Relaxed structures: MnCo2Pb

In MnCo2Pb, a fraction x of the Pb atoms was replaced by Sb. Every composition used one cell of 16 atoms with 4 of these sites, and the atoms and the lattice relaxed.

Mn4Co8Pb3Sb (Pm-3m), spin-polarized, relaxed in PBEsol (VASP):
{"group": "Pm-3m", "cell": {"a": 5.986}, "sites": [["Co", "8g", 0.2556, 0.2556, 0.2556], ["Mn", "1a", 0, 0, 0], ["Mn", "3c", 0, 0.5, 0.5], ["Pb", "3d", 0, 0, 0.5], ["Sb", "1b", 0.5, 0.5, 0.5]]}

Mn2Co4PbSb (P4/mmm), spin-polarized, relaxed in r2SCAN (VASP):
{"group": "P4/mmm", "cell": {"a": 4.249, "c": 6.037}, "sites": [["Co", "4i", 0, 0.5, 0.2605], ["Mn", "1a", 0, 0, 0], ["Mn", "1d", 0.5, 0.5, 0.5], ["Pb", "1c", 0.5, 0.5, 0], ["Sb", "1b", 0, 0, 0.5]]}

Mn2Co4PbSb (P4/mmm), spin-polarized, relaxed in PBEsol (VASP):
{"group": "P4/mmm", "cell": {"a": 4.212, "c": 5.988}, "sites": [["Co", "4i", 0, 0.5, 0.2603], ["Mn", "1a", 0, 0, 0], ["Mn", "1d", 0.5, 0.5, 0.5], ["Pb", "1c", 0.5, 0.5, 0], ["Sb", "1b", 0, 0, 0.5]]}

Mn4Co8PbSb3 (Pm-3m), spin-polarized, relaxed in PBEsol (VASP):
{"group": "Pm-3m", "cell": {"a": 5.949}, "sites": [["Co", "8g", 0.2548, 0.2548, 0.2548], ["Mn", "1b", 0.5, 0.5, 0.5], ["Mn", "3d", 0, 0, 0.5], ["Pb", "1a", 0, 0, 0], ["Sb", "3c", 0, 0.5, 0.5]]}

MnCo2Sb (Fm-3m), spin-polarized, relaxed in r2SCAN (VASP):
{"group": "Fm-3m", "cell": {"a": 5.975}, "sites": [["Co", "8c", 0.25, 0.25, 0.25], ["Mn", "4a", 0, 0, 0], ["Sb", "4b", 0, 0, 0.5]]}
